Relaxed structures: Al2PSb

In Al2PSb, every Sb atom was replaced by As or Bi. Each began in the structure of Al2PSb, and the atoms and the lattice relaxed within its symmetry.

Al2PBi (R-3m), held on the lattice of Al2PSb, relaxed in PBEsol:
{"group": "R-3m", "cell": {"a": 3.669, "c": 19.849}, "sites": [["Al", "6c", 0, 0, 0.2329], ["Bi", "3a", 0, 0, 0], ["P", "3b", 0, 0, 0.5]]}
